Relaxed structures from a DFT study of Ge on Be's site in BeO (P63mc)

They can include metastable forms and reference structures, such as a clean host or a free molecule. Learned potentials proposed many of the starting structures, and made any amorphous part.

A periodic cell (Be51GeO52, charge +2), relaxed in HSE06:
104
Lattice="6.7271 6.991 0 -2.6908 9.3213 0 4.0363 2.3303 8.741" pbc="T T T"
Be 1.423 3.963 0.024
Be 5.345 6.108 0.024
Be 0.006 6.213 0.004
Be 2.688 6.222 0.006
Be -1.317 8.436 0.022
Be 1.338 8.539 0.004
Be 3.927 8.574 0.022
Be 0.108 10.896 0.023
Be 2.694 10.885 0.004
Be 5.306 10.959 0.022
Be 1.351 13.196 0.005
Be 4.025 13.204 0.004
O 0 6.215 1.648
O -1.346 8.546 1.647
O 1.343 8.544 1.648
O 4.036 8.544 1.647
O 5.384 10.878 1.647
O 1.344 3.884 1.65
O 4.032 3.88 1.654
O 2.691 6.216 1.652
O 5.375 6.215 1.65
O 6.726 8.545 1.72
O -0.001 10.872 1.65
O 2.695 10.875 1.651
O 4.033 13.21 1.651
Be 2.698 3.109 2.2
Be 4.02 5.426 2.194
Be 1.345 5.456 2.193
Be 5.3 7.724 2.25
Be 0.013 7.757 2.197
Be 2.673 7.765 2.195
Be 1.363 10.089 2.193
Be 4.03 10.104 2.2
Be 6.724 10.19 2.25
Be 2.691 12.428 2.188
Be 5.379 12.448 2.194
Be 4.035 14.75 2.199
Be -1.268 10.05 2.251
O 2.69 3.106 3.846
O 1.343 5.439 3.831
O 4.036 5.434 3.845
O -0.001 7.767 3.835
O 2.689 7.77 3.833
O 5.377 7.766 3.844
O 8.075 7.763 3.845
O 1.345 10.095 3.83
O 4.038 10.096 3.834
O 6.725 10.104 3.844
O 2.689 12.428 3.844
O 5.382 12.428 3.832
O 4.038 14.761 3.832
Be 4.038 3.882 4.339
Be 1.34 3.897 4.365
Be 2.679 6.224 4.354
Be 5.391 6.211 4.365
Be 1.342 8.543 4.369
Be 4.026 8.548 4.379
Be 6.726 8.546 4.383
Be 0.007 10.864 4.365
Be 2.69 10.863 4.353
Be 5.37 10.882 4.378
Be 4.046 13.208 4.353
Be 6.726 13.208 4.369
Be 5.385 15.523 4.38
O 2.684 6.224 6.009
O 5.389 6.219 6.012
O 1.341 8.548 6.02
O 4.035 8.543 6.022
O 6.728 8.547 6.021
O 9.413 8.536 6.013
O 2.691 10.865 6.008
O 5.377 10.877 6.021
O 8.064 10.88 6.012
O 4.046 13.206 6.009
O 6.73 13.207 6.02
O 5.379 15.531 6.024
O 4.035 3.884 6.064
Be 2.648 3.083 6.436
Be 4.034 5.487 6.433
Be 2.733 12.403 6.43
Be 2.683 7.783 6.543
Be 5.384 7.78 6.545
Be 8.062 7.754 6.546
Be 1.343 10.089 6.539
Be 4.042 10.089 6.543
Be 6.713 10.099 6.544
Be 5.397 12.427 6.543
Be 8.066 12.437 6.539
Be 4.043 14.758 6.541
Be 6.728 14.758 6.551
O 6.719 5.427 8.211
O 4.037 5.539 8.172
O 2.682 7.787 8.204
O 5.389 7.779 8.204
O 8.059 7.751 8.206
O 9.329 10.047 8.173
O 4.042 10.086 8.202
O 6.713 10.098 8.203
O 2.779 12.376 8.171
O 5.401 12.426 8.205
O 8.083 12.427 8.209
O 6.726 14.759 8.209
O 8.067 17.099 8.21
Ge 4.036 3.883 8.71

A periodic cell (Be51GeO52, charge +1, net moment 1 μB), relaxed in HSE06:
104
Lattice="6.7271 6.991 0 -2.6908 9.3213 0 4.0363 2.3303 8.741" pbc="T T T"
Ge 0.031 1.55 0.004
Be 1.39 3.951 0.005
Be 5.336 6.141 0.007
Be 2.689 6.222 0
Be -1.303 8.461 0
Be 3.95 8.556 0.006
Be 0.093 10.868 0.001
Be 2.707 10.883 0.001
Be 5.333 10.958 0.005
Be 1.341 13.189 0.001
Be 4.021 13.218 0.001
O -0.002 6.215 1.646
O 1.342 8.544 1.645
O 4.035 8.543 1.649
O -1.346 8.551 1.645
O -0.007 10.867 1.649
O 2.696 10.876 1.65
O 5.386 10.88 1.648
O 4.03 13.213 1.649
O 1.337 3.882 1.651
O 4.028 3.877 1.652
O 2.69 6.215 1.65
O 5.371 6.219 1.652
O 6.711 8.547 1.913
Be 2.688 3.104 2.192
Be 1.343 5.448 2.186
Be 4.023 5.428 2.19
Be 0.005 7.762 2.188
Be 2.678 7.767 2.187
Be 1.355 10.092 2.184
Be 4.036 10.101 2.191
Be 2.688 12.429 2.185
Be 5.378 12.442 2.187
Be 4.033 14.761 2.187
Be 5.32 7.739 2.273
Be -1.302 10.068 2.27
Be 6.72 10.16 2.272
O 2.688 3.105 3.843
O 1.343 5.441 3.825
O 4.033 5.431 3.841
O -0.002 7.765 3.832
O 2.685 7.772 3.829
O 1.345 10.094 3.823
O 4.041 10.095 3.831
O 2.688 12.428 3.838
O 5.381 12.431 3.827
O 4.037 14.765 3.826
O 5.357 7.757 3.88
O 8.088 7.754 3.877
O 6.723 10.123 3.879
Be 2.691 10.861 4.346
Be 4.045 13.212 4.346
Be 1.342 3.901 4.373
Be 4.035 3.88 4.356
Be 2.68 6.224 4.351
Be 5.385 6.207 4.372
Be 1.339 8.543 4.364
Be 4.021 8.546 4.385
Be 6.724 8.546 4.384
Be 0.01 10.865 4.372
Be 5.37 10.887 4.385
Be 6.726 13.207 4.364
Be 5.385 15.522 4.385
O 2.677 6.23 5.994
O 5.396 6.218 6.007
O 1.338 8.548 6.015
O 4.032 8.541 6.026
O 6.729 8.549 6.027
O 9.417 8.532 6.009
O 2.692 10.851 5.988
O 5.372 10.88 6.026
O 8.062 10.888 6.009
O 4.057 13.211 5.988
O 6.732 13.208 6.015
O 5.38 15.526 6.027
O 4.039 3.883 6.058
Be 2.645 3.082 6.472
Be 4.032 5.496 6.464
Be 2.679 7.782 6.546
Be 5.386 7.776 6.548
Be 8.065 7.754 6.548
Be 1.344 10.093 6.539
Be 4.039 10.087 6.548
Be 6.715 10.102 6.548
Be 2.749 12.393 6.45
Be 5.398 12.431 6.545
Be 8.071 12.438 6.541
Be 4.041 14.753 6.542
Be 6.727 14.758 6.553
O 4.024 5.642 8.118
O 9.256 10.012 8.133
O 2.896 12.303 8.095
O 6.716 5.42 8.206
O 8.053 7.736 8.206
O 2.668 7.805 8.203
O 5.398 7.788 8.204
O 4.053 10.065 8.202
O 6.702 10.1 8.203
O 5.429 12.427 8.204
O 8.088 12.431 8.205
O 6.726 14.76 8.208
O 8.066 17.105 8.204
Be 4.043 8.539 8.74
Be 5.377 10.868 8.738

A periodic cell (Be51GeO52), relaxed in HSE06:
104
Lattice="6.7271 6.991 0 -2.6908 9.3213 0 4.0363 2.3303 8.741" pbc="T T T"
Ge 0.053 1.549 0.03
Be 0.009 6.198 0.001
Be 2.695 6.225 0.001
Be 2.724 10.882 0.008
Be 1.33 13.179 0.004
Be 4.016 13.234 0.006
O 1.34 8.544 1.65
O -1.348 8.559 1.646
O 1.331 3.875 1.656
O 4.025 3.875 1.656
O -0.003 6.213 1.652
O 2.69 6.215 1.656
O 5.37 6.225 1.658
O 4.038 8.543 1.654
O -0.015 10.864 1.652
O 2.698 10.877 1.658
O 5.389 10.877 1.653
O 4.027 13.216 1.656
O 6.701 8.547 2.136
Be 2.68 3.098 2.191
Be 1.341 5.439 2.184
Be 4.028 5.43 2.192
Be -0.003 7.767 2.186
Be 2.683 7.771 2.186
Be 1.346 10.095 2.181
Be 4.044 10.097 2.19
Be 2.686 12.431 2.19
Be 5.378 12.435 2.186
Be 4.032 14.773 2.183
Be 5.335 7.752 2.31
Be -1.329 10.081 2.303
Be 6.717 10.136 2.308
O 2.685 3.102 3.849
O 1.343 5.447 3.824
O 4.028 5.423 3.845
O -0.001 7.761 3.834
O 2.678 7.775 3.83
O 1.349 10.091 3.821
O 4.045 10.093 3.836
O 2.687 12.428 3.84
O 5.379 12.436 3.828
O 4.037 14.77 3.826
O 5.317 7.737 3.929
O 8.117 7.734 3.922
O 6.72 10.164 3.928
Be 6.72 8.547 4.346
Be 2.693 10.857 4.346
Be 4.045 13.218 4.346
Be 1.344 3.91 4.389
Be 4.031 3.877 4.378
Be 2.678 6.225 4.352
Be 5.378 6.2 4.387
Be 1.337 8.543 4.368
Be 4.01 8.544 4.404
Be 0.017 10.862 4.386
Be 5.366 10.896 4.402
Be 6.727 13.206 4.368
Be 5.389 15.517 4.4
O 2.669 6.236 5.982
O 5.406 6.214 6.008
O 1.334 8.547 6.019
O 4.027 8.542 6.042
O 9.422 8.528 6.011
O 6.729 8.551 6.024
O 2.688 10.837 5.973
O 5.365 10.883 6.042
O 8.062 10.898 6.012
O 4.067 13.217 5.973
O 6.733 13.207 6.019
O 5.382 15.521 6.04
O 4.042 3.882 6.067
Be 2.639 3.079 6.505
Be 4.031 5.51 6.49
Be 1.343 10.098 6.545
Be 2.768 12.38 6.467
Be 8.077 12.439 6.549
Be 4.038 14.747 6.55
Be 2.676 7.781 6.558
Be 5.391 7.774 6.553
Be 8.063 7.758 6.551
Be 4.033 10.089 6.563
Be 6.718 10.101 6.552
Be 5.395 12.434 6.558
Be 6.727 14.756 6.561
O 3 12.241 8.032
O 4.018 5.739 8.074
O 9.187 9.973 8.101
O 6.709 5.411 8.208
O 8.044 7.716 8.21
O 2.65 7.827 8.211
O 5.414 7.801 8.21
O 4.064 10.038 8.212
O 6.687 10.104 8.209
O 5.461 12.432 8.212
O 8.097 12.433 8.208
O 6.726 14.762 8.214
O 8.064 17.115 8.206
Be 5.399 6.279 8.732
Be 9.36 8.495 8.737
Be 2.75 10.812 8.724
Be 5.375 10.869 8.738
Be 8.003 10.868 8.736
Be 4.119 13.17 8.726
Be 9.393 13.291 8.734

A periodic cell (Be51GeO52, charge -1, net moment 1 μB), relaxed in HSE06:
104
Lattice="6.7271 6.991 0 -2.6908 9.3213 0 4.0363 2.3303 8.741" pbc="T T T"
Be 4.033 8.552 0.001
Be 2.718 10.882 0
Be 5.381 10.89 0.004
Be 4.028 13.226 0.002
Ge -0.189 1.676 0.179
O 1.327 3.873 1.653
O 4.024 3.876 1.655
O -0.002 6.211 1.655
O 2.69 6.214 1.657
O 5.37 6.233 1.653
O 1.334 8.544 1.652
O 4.008 8.54 1.688
O -1.346 8.554 1.65
O -0.008 10.865 1.658
O 2.701 10.88 1.658
O 5.377 10.907 1.69
O 4.024 13.225 1.656
Be 2.676 3.093 2.185
Be 1.341 5.436 2.178
Be 4.03 5.432 2.185
Be -0.007 7.767 2.178
Be 2.672 7.77 2.19
O 6.715 8.547 2.232
Be 1.347 10.096 2.173
Be 4.044 10.099 2.199
Be 2.686 12.432 2.186
Be 5.373 12.448 2.192
Be 4.034 14.782 2.175
Be 5.322 7.761 2.321
Be -1.325 10.08 2.276
Be 6.706 10.15 2.322
O 2.685 3.1 3.844
O 1.345 5.448 3.821
O 4.028 5.42 3.838
O 0.003 7.756 3.833
O 2.671 7.772 3.837
O 1.36 10.086 3.815
O 4.047 10.094 3.847
O 2.688 12.429 3.833
O 5.376 12.446 3.836
O 4.038 14.773 3.819
O 5.3 7.732 3.938
O 8.14 7.718 3.923
O 6.718 10.187 3.94
Be 6.729 8.546 4.3
Be 1.348 3.913 4.39
Be 4.033 3.873 4.382
Be 2.68 6.223 4.352
Be 5.38 6.199 4.382
Be 1.337 8.54 4.371
Be 4.004 8.543 4.415
Be 0.025 10.852 4.376
Be 2.694 10.859 4.351
Be 5.364 10.905 4.416
Be 4.042 13.222 4.351
Be 6.726 13.207 4.369
Be 5.395 15.514 4.398
O 4.039 3.882 6.048
O 2.673 6.23 5.973
O 5.422 6.215 5.989
O 1.341 8.535 6.02
O 4.028 8.539 6.049
O 6.737 8.553 6.013
O 2.685 10.828 5.965
O 8.066 10.902 6.002
O 4.068 13.226 5.965
O 6.73 13.208 6.012
O 5.389 15.519 6.035
O 6.742 17.832 5.988
O 5.365 10.884 6.051
Be 2.651 3.065 6.494
Be 4.05 5.5 6.484
Be 8.069 7.759 6.547
Be 1.349 10.091 6.544
Be 2.76 12.384 6.502
Be 8.075 12.44 6.545
Be 4.042 14.745 6.548
Be 2.684 7.765 6.575
Be 5.401 7.775 6.552
Be 4.028 10.094 6.58
Be 6.729 10.102 6.561
Be 5.384 12.436 6.571
Be 6.73 14.753 6.562
O 4.072 5.793 8.027
O 9.148 9.892 8.041
O 3.053 12.21 7.997
O 6.721 5.41 8.2
O 8.042 7.694 8.209
O 2.653 7.809 8.221
O 5.433 7.814 8.211
O 4.065 10.026 8.219
O 6.695 10.115 8.214
O 5.463 12.438 8.216
O 8.072 12.452 8.183
O 6.729 14.762 8.212
O 8.069 17.096 8.197
Be 5.416 6.273 8.711
Be 4.045 8.522 8.738
Be 9.372 8.482 8.714
Be 6.744 8.568 8.735
Be 2.737 10.861 8.71
Be 5.376 10.873 8.733
Be 4.065 13.156 8.713
Be 5.366 15.498 8.739

A periodic cell (Be51GeO52, charge -2), relaxed in HSE06:
104
Lattice="6.7271 6.991 0 -2.6908 9.3213 0 4.0363 2.3303 8.741" pbc="T T T"
Be 4.264 8.658 0.07
Be 5.403 10.67 0.064
Ge -0.193 1.688 0.231
O -1.348 8.55 1.646
O 1.319 3.876 1.659
O 4.019 3.879 1.651
O -0.003 6.211 1.662
O 2.685 6.215 1.66
O 5.361 6.243 1.654
O 1.327 8.546 1.651
O 3.979 8.546 1.742
O -0.004 10.869 1.657
O 2.699 10.887 1.663
O 5.361 10.932 1.745
O 4.016 13.233 1.655
Be 2.668 3.093 2.177
Be 1.338 5.438 2.176
Be 4.024 5.437 2.178
Be -0.011 7.77 2.17
Be 2.657 7.771 2.191
Be -1.357 10.1 2.215
Be 1.343 10.096 2.164
Be 4.037 10.105 2.224
Be 2.683 12.437 2.18
Be 5.365 12.462 2.194
Be 4.027 14.792 2.162
Be 5.297 7.776 2.333
O 6.681 8.571 2.303
Be 6.684 10.168 2.34
O 2.68 3.1 3.836
O 4.025 5.42 3.832
O 1.343 5.452 3.823
O -0.002 7.758 3.83
O 2.659 7.77 3.847
O 1.356 10.082 3.808
O 2.686 12.429 3.826
O 5.37 12.457 3.841
O 4.033 14.781 3.808
O 8.137 7.718 3.904
O 4.042 10.098 3.866
O 5.28 7.726 3.951
O 6.717 10.208 3.957
Be 6.725 8.55 4.27
Be 2.687 10.855 4.348
Be 4.039 13.232 4.342
Be 1.348 3.918 4.4
Be 4.03 3.873 4.374
Be 2.676 6.223 4.357
Be 5.376 6.199 4.38
Be 1.332 8.537 4.374
Be 3.993 8.542 4.43
Be 0.017 10.846 4.362
Be 5.361 10.914 4.431
Be 6.719 13.211 4.369
Be 5.392 15.523 4.386
O 2.673 10.814 5.947
O 4.07 13.238 5.944
O 4.044 3.878 6.025
O 2.676 6.226 5.971
O 5.43 6.217 5.979
O 1.337 8.527 6.019
O 6.739 8.556 6.011
O 8.073 10.904 6.004
O 6.719 13.21 6.003
O 5.389 15.521 6.026
O 6.742 17.822 5.969
O 4.027 8.539 6.057
O 5.359 10.89 6.059
Be 2.662 3.058 6.487
Be 4.06 5.492 6.479
Be 8.067 7.763 6.542
Be 1.347 10.083 6.541
Be 2.764 12.376 6.484
Be 8.066 12.445 6.542
Be 4.044 14.747 6.541
Be 2.688 7.753 6.605
Be 5.405 7.779 6.556
Be 4.023 10.099 6.601
Be 6.737 10.105 6.592
Be 5.37 12.437 6.587
Be 6.727 14.752 6.563
O 3.132 12.156 7.928
O 4.108 5.797 7.999
O 9.168 9.855 8.009
O 8.032 12.485 8.15
O 6.732 5.411 8.189
O 8.045 7.694 8.204
O 2.662 7.794 8.226
O 5.443 7.805 8.213
O 4.068 10.004 8.233
O 6.702 10.109 8.214
O 5.468 12.449 8.226
O 6.726 14.77 8.211
O 8.073 17.082 8.188
Be 5.423 6.259 8.702
Be 4.036 8.499 8.735
Be 9.387 8.482 8.702
Be 6.748 8.589 8.726
Be 2.734 10.875 8.695
Be 5.397 10.866 8.721
Be 4.029 13.15 8.702
Be 6.75 13.219 8.738
Be 5.367 15.503 8.731
Be 8.085 15.539 8.734

A periodic cell (Be51GeO52, charge -3, net moment 1 μB), relaxed in HSE06:
104
Lattice="6.7271 6.991 0 -2.6908 9.3213 0 4.0363 2.3303 8.741" pbc="T T T"
Be 4.2 8.556 0.005
Be 5.429 10.736 0.035
Be -0.551 11.003 0.123
Ge -0.045 1.785 0.377
O 1.364 3.943 1.716
O 4.028 3.861 1.656
O -0.001 6.219 1.662
O 2.702 6.225 1.662
O 5.361 6.212 1.655
O -1.337 8.543 1.652
O 1.332 8.54 1.651
O 3.999 8.546 1.707
O 0.001 10.871 1.721
O 2.705 10.875 1.655
O 5.344 10.954 1.741
O 4.017 13.232 1.656
Be 1.35 10.096 2.142
Be 2.676 3.105 2.208
Be 4.029 5.422 2.172
Be 1.353 5.465 2.188
Be 0.001 7.768 2.17
Be 2.674 7.779 2.177
Be 4.044 10.102 2.203
Be 2.689 12.422 2.172
Be 5.367 12.468 2.199
Be 4.031 14.785 2.162
Be 5.327 7.756 2.266
Be -1.308 10.067 2.289
Be 6.711 10.164 2.268
O 6.731 8.51 2.387
O 4.026 5.408 3.826
O 1.345 5.464 3.825
O 0.008 7.75 3.834
O 2.667 7.772 3.833
O 1.375 10.075 3.806
O 2.696 12.419 3.823
O 5.378 12.457 3.844
O 4.043 14.77 3.808
O 2.688 3.095 3.854
O 5.266 7.71 3.932
O 8.173 7.685 3.94
O 4.05 10.086 3.852
O 6.719 10.21 3.932
Be 6.725 8.539 4.209
Be 2.676 6.225 4.34
Be 2.7 10.843 4.342
Be 1.341 3.919 4.385
Be 4.036 3.863 4.375
Be 5.381 6.195 4.368
Be 1.342 8.534 4.372
Be 4.003 8.531 4.419
Be 0.04 10.835 4.372
Be 5.372 10.903 4.419
Be 4.046 13.221 4.35
Be 6.728 13.206 4.38
Be 5.403 15.501 4.41
O 2.661 6.226 5.936
O 2.688 10.804 5.943
O 4.071 13.219 5.948
O 4.051 3.869 6.009
O 5.443 6.202 5.957
O 1.345 8.52 6.018
O 6.745 8.54 6.01
O 5.362 10.865 6.042
O 8.063 10.907 5.98
O 6.731 13.204 6.005
O 5.396 15.5 6.038
O 6.763 17.804 5.964
O 4.03 8.522 6.051
Be 4.047 5.489 6.438
Be 2.655 3.054 6.486
Be 1.356 10.077 6.542
Be 2.762 12.367 6.483
Be 8.078 12.43 6.542
Be 2.694 7.74 6.6
Be 5.412 7.755 6.561
Be 8.077 7.758 6.554
Be 4.035 10.083 6.59
Be 6.744 10.087 6.584
Be 5.378 12.415 6.622
Be 4.044 14.725 6.553
Be 6.733 14.735 6.571
O 4.047 5.868 7.902
O 9.076 9.823 7.946
O 3.099 12.146 7.933
O 6.714 5.423 8.182
O 8.051 7.661 8.214
O 2.653 7.808 8.229
O 5.436 7.795 8.22
O 4.068 10.001 8.221
O 6.702 10.081 8.219
O 5.549 12.365 8.182
O 8.101 12.442 8.166
O 6.733 14.742 8.211
O 8.073 17.073 8.187
Be 5.361 6.189 8.719
Be 4.047 8.5 8.73
Be 9.394 8.519 8.691
Be 6.751 8.555 8.723
Be 2.734 10.857 8.689
Be 5.401 10.882 8.705
Be 6.751 13.167 8.718
Be 5.357 15.469 8.729
Be 8.071 15.536 8.735

A periodic cell (Be51GeO52, charge -4), relaxed in HSE06:
104
Lattice="6.7271 6.991 0 -2.6908 9.3213 0 4.0363 2.3303 8.741" pbc="T T T"
Be 5.776 6.604 0.12
Be 5.527 10.328 0.12
Be -0.547 11.009 0.116
Ge 0 1.546 0.436
O 1.35 3.917 1.7
O 4.023 3.852 1.652
O -0.001 6.204 1.658
O 2.696 6.214 1.662
O 5.365 6.185 1.728
O -1.309 8.512 1.697
O 1.34 8.536 1.658
O 3.996 8.526 1.695
O 0.024 10.867 1.728
O 2.721 10.87 1.656
O 5.368 10.893 1.726
O 4.02 13.221 1.656
Be 1.363 10.091 2.143
Be 2.68 3.099 2.197
Be 1.348 5.45 2.167
Be 4.029 5.41 2.154
Be 0.012 7.746 2.179
Be 2.675 7.763 2.177
Be 4.047 10.082 2.199
Be 2.688 12.422 2.161
Be 5.371 12.434 2.153
Be 4.044 14.765 2.188
Be 5.335 7.74 2.27
Be -1.301 10.061 2.279
Be 6.722 10.145 2.276
O 6.731 8.539 2.408
O 2.684 3.095 3.849
O 4.018 5.404 3.831
O 1.343 5.46 3.811
O 0.016 7.74 3.842
O 2.669 7.771 3.831
O 1.377 10.072 3.803
O 4.049 10.084 3.846
O 2.691 12.419 3.819
O 5.377 12.445 3.823
O 4.049 14.764 3.822
O 5.268 7.712 3.938
O 8.171 7.683 3.938
O 6.718 10.216 3.94
Be 6.725 8.542 4.248
Be 2.672 6.223 4.339
Be 2.698 10.843 4.339
Be 4.052 13.218 4.337
Be 1.338 3.925 4.378
Be 4.029 3.869 4.378
Be 5.376 6.191 4.369
Be 1.343 8.533 4.378
Be 4.004 8.531 4.425
Be 0.037 10.831 4.371
Be 5.369 10.905 4.416
Be 6.727 13.198 4.378
Be 5.408 15.5 4.416
O 2.642 6.234 5.927
O 2.683 10.813 5.932
O 4.079 13.23 5.924
O 4.042 3.875 6.013
O 5.437 6.207 5.956
O 1.333 8.534 6.007
O 4.031 8.539 6.043
O 6.732 8.553 5.994
O 5.353 10.877 6.038
O 8.048 10.92 5.963
O 6.731 13.205 6.007
O 5.393 15.498 6.031
O 6.759 17.809 5.952
Be 2.628 3.054 6.471
Be 4.032 5.514 6.464
Be 2.77 12.383 6.454
Be 2.692 7.757 6.628
Be 5.398 7.762 6.573
Be 8.068 7.768 6.604
Be 1.343 10.092 6.551
Be 4.024 10.098 6.604
Be 6.731 10.089 6.573
Be 5.373 12.423 6.629
Be 8.083 12.434 6.551
Be 4.04 14.734 6.553
Be 6.731 14.747 6.571
O 4.01 5.955 7.892
O 8.974 9.814 7.899
O 3.162 12.175 7.883
O 6.682 5.408 8.18
O 7.932 7.618 8.171
O 5.405 7.817 8.217
O 2.633 7.95 8.185
O 4.073 10.044 8.23
O 6.665 10.082 8.214
O 5.577 12.377 8.186
O 8.111 12.398 8.179
O 6.73 14.752 8.207
O 8.083 17.129 8.18
Be 5.32 6.197 8.694
Be 4.012 8.523 8.708
Be 6.751 8.525 8.702
Be 8.106 10.823 8.696
Be 2.712 10.929 8.701
Be 5.384 10.894 8.708
Be 6.784 13.182 8.716
Be 5.336 15.494 8.706
Be 8.063 15.585 8.715

A periodic cell (Be51GeO52, charge +2), relaxed in DD-RSH-CAM:
104
Lattice="6.7271 6.991 0 -2.6908 9.3213 0 4.0363 2.3303 8.741" pbc="T T T"
Be 1.424 3.964 0.024
Be 5.346 6.107 0.024
Be 0.006 6.213 0.005
Be 2.688 6.223 0.006
Be -1.317 8.434 0.024
Be 1.338 8.539 0.005
Be 3.926 8.574 0.024
Be 0.109 10.898 0.024
Be 2.692 10.885 0.005
Be 5.305 10.959 0.024
Be 1.352 13.198 0.004
Be 4.025 13.201 0.005
O 0 6.215 1.65
O -1.345 8.545 1.648
O 1.344 8.544 1.65
O 4.034 8.544 1.648
O 5.384 10.879 1.648
O 1.344 3.885 1.65
O 4.032 3.88 1.654
O 2.69 6.216 1.653
O 5.375 6.215 1.65
O 6.726 8.545 1.712
O 0 10.871 1.651
O 2.695 10.875 1.651
O 4.033 13.21 1.651
Be 2.698 3.109 2.198
Be 4.019 5.426 2.193
Be 1.345 5.457 2.194
Be 5.298 7.723 2.249
Be 0.014 7.756 2.198
Be 2.672 7.764 2.196
Be -1.266 10.048 2.25
Be 1.364 10.088 2.194
Be 4.029 10.104 2.2
Be 6.725 10.193 2.25
Be 2.691 12.428 2.187
Be 5.38 12.449 2.195
Be 4.035 14.749 2.199
O 2.69 3.106 3.844
O 1.343 5.439 3.832
O 4.035 5.434 3.843
O -0.001 7.767 3.837
O 2.689 7.769 3.834
O 5.377 7.765 3.841
O 8.076 7.763 3.842
O 1.345 10.095 3.831
O 4.038 10.096 3.834
O 6.725 10.105 3.842
O 2.689 12.428 3.842
O 5.382 12.429 3.833
O 4.037 14.761 3.832
Be 4.038 3.882 4.333
Be 1.341 3.897 4.364
Be 2.68 6.223 4.354
Be 5.39 6.211 4.364
Be 1.342 8.543 4.369
Be 4.025 8.548 4.378
Be 6.726 8.546 4.381
Be 0.008 10.865 4.364
Be 2.69 10.863 4.352
Be 5.37 10.883 4.378
Be 4.045 13.208 4.352
Be 6.726 13.208 4.369
Be 5.385 15.523 4.379
O 2.686 6.223 6.01
O 5.386 6.219 6.012
O 1.342 8.549 6.021
O 4.035 8.543 6.022
O 6.727 8.547 6.02
O 9.413 8.538 6.012
O 2.692 10.867 6.009
O 5.378 10.876 6.022
O 8.065 10.878 6.012
O 4.044 13.205 6.009
O 6.731 13.206 6.021
O 5.378 15.531 6.023
O 4.035 3.884 6.061
Be 2.648 3.083 6.434
Be 4.034 5.486 6.431
Be 2.733 12.403 6.429
Be 2.683 7.783 6.543
Be 5.384 7.78 6.544
Be 8.062 7.754 6.545
Be 1.344 10.09 6.538
Be 4.043 10.089 6.543
Be 6.713 10.098 6.544
Be 5.397 12.427 6.543
Be 8.067 12.437 6.538
Be 4.043 14.758 6.54
Be 6.727 14.758 6.551
O 6.721 5.429 8.213
O 4.036 5.531 8.176
O 2.682 7.784 8.206
O 5.39 7.779 8.205
O 8.061 7.753 8.207
O 4.041 10.086 8.204
O 6.713 10.1 8.204
O 9.336 10.051 8.176
O 2.772 12.38 8.175
O 5.399 12.427 8.207
O 8.081 12.428 8.211
O 6.726 14.759 8.21
O 8.068 17.097 8.212
Ge 4.036 3.883 8.712

A periodic cell (Be51GeO52), relaxed in DD-RSH-CAM:
104
Lattice="6.7271 6.991 0 -2.6908 9.3213 0 4.0363 2.3303 8.741" pbc="T T T"
Ge 0.058 1.548 0.029
Be 0.008 6.207 0
Be 2.688 6.22 0
Be 2.719 10.88 0.006
Be 1.331 13.185 0.001
Be 4.02 13.231 0.005
O 1.341 8.544 1.649
O -1.345 8.558 1.649
O 1.329 3.88 1.659
O 4.024 3.875 1.655
O -0.003 6.214 1.652
O 2.689 6.215 1.656
O 5.367 6.224 1.66
O 4.035 8.54 1.657
O -0.011 10.861 1.655
O 2.699 10.877 1.657
O 5.388 10.881 1.655
O 4.027 13.218 1.655
Be 2.677 3.097 2.188
Be 1.34 5.441 2.187
Be 4.026 5.429 2.192
Be -0.001 7.767 2.187
Be 2.682 7.77 2.189
O 6.697 8.549 2.168
Be 1.347 10.093 2.183
Be 4.045 10.096 2.189
Be 2.686 12.43 2.187
Be 5.378 12.438 2.187
Be 4.032 14.775 2.183
Be 5.339 7.754 2.32
Be -1.336 10.085 2.308
Be 6.716 10.131 2.317
O 2.685 3.102 3.849
O 1.344 5.447 3.828
O 4.027 5.423 3.846
O -0.002 7.761 3.837
O 2.677 7.774 3.833
O 1.35 10.092 3.824
O 4.045 10.093 3.836
O 2.687 12.428 3.839
O 5.379 12.437 3.83
O 4.036 14.77 3.827
O 5.314 7.735 3.934
O 8.119 7.734 3.923
O 6.721 10.167 3.931
Be 6.72 8.547 4.347
Be 2.694 10.857 4.345
Be 4.046 13.218 4.345
Be 1.343 3.91 4.39
Be 4.031 3.877 4.373
Be 2.677 6.225 4.353
Be 5.377 6.201 4.388
Be 1.337 8.543 4.366
Be 4.011 8.542 4.404
Be 0.015 10.861 4.386
Be 5.368 10.896 4.402
Be 6.727 13.207 4.366
Be 5.389 15.519 4.399
O 2.668 6.238 5.983
O 5.403 6.215 6.008
O 1.333 8.547 6.018
O 4.025 8.541 6.042
O 9.421 8.528 6.011
O 6.729 8.55 6.027
O 2.691 10.836 5.971
O 5.365 10.884 6.041
O 8.062 10.897 6.013
O 4.069 13.216 5.972
O 6.733 13.208 6.018
O 5.382 15.52 6.038
O 4.042 3.882 6.067
Be 2.635 3.077 6.499
Be 4.03 5.515 6.485
Be 8.063 7.755 6.55
Be 1.344 10.097 6.542
Be 2.776 12.376 6.46
Be 8.075 12.439 6.546
Be 4.038 14.748 6.546
Be 2.675 7.783 6.557
Be 5.39 7.775 6.551
Be 4.036 10.086 6.561
Be 6.716 10.1 6.55
Be 5.398 12.433 6.556
Be 6.726 14.757 6.561
O 2.997 12.242 8.02
O 4.013 5.725 8.069
O 9.202 9.985 8.098
O 6.712 5.413 8.205
O 8.047 7.724 8.21
O 2.654 7.822 8.211
O 5.407 7.795 8.21
O 4.064 10.044 8.211
O 6.694 10.1 8.209
O 5.455 12.431 8.212
O 8.094 12.434 8.207
O 6.727 14.762 8.215
O 8.066 17.112 8.204
Be 5.394 6.277 8.731
Be 9.362 8.499 8.736
Be 2.753 10.815 8.722
Be 5.382 10.866 8.738
Be 8.004 10.866 8.736
Be 4.117 13.168 8.723
Be 9.393 13.291 8.733
